Relaxed structures: Pt3Bi2S2

In Pt3Bi2S2, one S atom in 8 was replaced by B or Br. All runs used one cell of 28 atoms, in which the atoms and the lattice relaxed.

B substituting for S in Pt3Bi2S2 (I213), 1 in 8, relaxed in PBE (VASP):
{"group": "R3", "cell": {"a": 11.954, "c": 15.198}, "sites": [["B", "3a", 0, 0, 0.2134], ["Bi", "3a", 0, 0, 0.5308], ["Bi", "3a", 0, 0, 0.9977], ["Bi", "9b", 0.0235, 0.498, 0.0057], ["Bi", "9b", 0.1591, 0.8138, 0.8305], ["Pt", "9b", 0.006, 0.7766, 0.4852], ["Pt", "9b", 0.0223, 0.7783, 0.9881], ["Pt", "9b", 0.061, 0.1741, 0.6877], ["Pt", "9b", 0.0783, 0.1878, 0.177], ["S", "3a", 0, 0, 0.7833], ["S", "9b", 0.151, 0.362, 0.0688], ["S", "9b", 0.1575, 0.3381, 0.582]]}

Br substituting for S in Pt3Bi2S2 (I213), 1 in 8, relaxed in PBE (VASP):
{"group": "R3", "cell": {"a": 12.143, "c": 14.979}, "sites": [["Bi", "3a", 0, 0, 0.012], ["Bi", "3a", 0, 0, 0.5199], ["Bi", "9b", 0.1617, 0.8207, 0.8296], ["Bi", "9b", 0.1623, 0.816, 0.3304], ["Br", "3a", 0, 0, 0.2816], ["Pt", "9b", 0.0149, 0.7765, 0.9847], ["Pt", "9b", 0.0172, 0.7793, 0.486], ["Pt", "9b", 0.0747, 0.1825, 0.6813], ["Pt", "9b", 0.0776, 0.1895, 0.1751], ["S", "3a", 0, 0, 0.771], ["S", "9b", 0.1527, 0.3494, 0.5767], ["S", "9b", 0.1581, 0.3521, 0.0747]]}
